Computed properties of TiAgAuGa (P4/nmm)

TiAgAuGa was derived from TiAu2Al (P4/mmm) by replacing Al by Ga, then replacing 50% of the Au by Ag in an ordered pattern.

r2SCAN: meta-GGA DFT (our DFT code), gave the structure
HSE06: hybrid DFT (our DFT code), relaxed for itself
PBEsol: plane-wave DFT (our DFT code), relaxed for itself

Computing times, on virtual CPUs of a shared AMD EPYC server
Method | k-points | One run
r2SCAN (our DFT code) | 9×9×6 | 2.2 min on 1 CPU
r2SCAN (VASP) | 9×9×6 | not given
PBEsol (our DFT code) | 9×9×6 | 77 s on 1 CPU
r2SCAN (our DFT code, second run) | 9×9×6 | 78 s on 1 CPU
TM (VASP) | 9×9×6 | not given
HSE06 (our DFT code) | 7×7×5 | 78 s on 12 CPUs
PBEsol+DMFT (w2dynamics) | 8×8×6 | not given
One run is the wall time to compute the 8-atom cell from scratch, at fixed geometry with those k-points, plus any analysis of its bands, orbitals and charges, which differs between methods. DMFT's k-points and times are for primitive cells, which can have fewer atoms, and one run covers its bands and all the iterations of its loop.

r2SCAN tends to overstate a metal's moments. HSE06 tends to make a metal's bands too wide and its moments too large, so a GGA is often nearer to measurement. The density of states is a broadened average over interpolated bands, and can be 20% or more from the value at the Fermi level itself. Bulk TiAgAuGa was computed with parallel spins. At its relaxed geometry under PBEsol, one antiparallel start ends within 15 meV per magnetic atom, so the true order is left open. That test may not hold for r2SCAN, which finds much larger moments.

The crystal is tetragonal (P4/nmm). Its primitive cell in POSCAR format:
TiAgAuGa
1.0
3.0067 3.0067 0
-3.0067 3.0067 0
0 0 7.4665
Ga Ti Ag Au
2 2 2 2
Direct
0.5 0 0
0 0.5 0
0.5 0 0.5
0 0.5 0.5
0 0 0.7606
0.5 0.5 0.2394
0.5 0.5 0.7494
0 0 0.2506

Method | Formation energy (eV/atom) | Spin moment per atom (μB) | Volume per atom (Å³) | Density of states within 0.4 eV of E_F (states/eV per atom)
r2SCAN | −0.153 | 0.29 | 16.87 | 0.51
HSE06 | −0.167 | 0.31 | 17.03 | 0.41
PBEsol | −0.176 | 0.21 | 16.44 | 0.68

It has no band gap in r2SCAN. It has none in HSE06 either. LDA in the program Quantum ESPRESSO disagrees on the spin moment per atom, giving 0.03 μB. Dynamical mean-field theory (PBEsol+DMFT in w2dynamics; U = 3.7 eV and J = 0.57 eV on Ti d) describes the paramagnet at 600 K. Such results depend on U and J. The paramagnet is a Fermi liquid. It has a mass enhancement of 1.4 and no large unscreened d moment.

At 0 K, the machine-learned potential MACE-MPA-0 finds no imaginary vibration in a supercell of 32 atoms. Its r2SCAN energy of mixing from TiAu2Ga and TiAg2Ga in the P4/mmm structure is −19 meV/atom.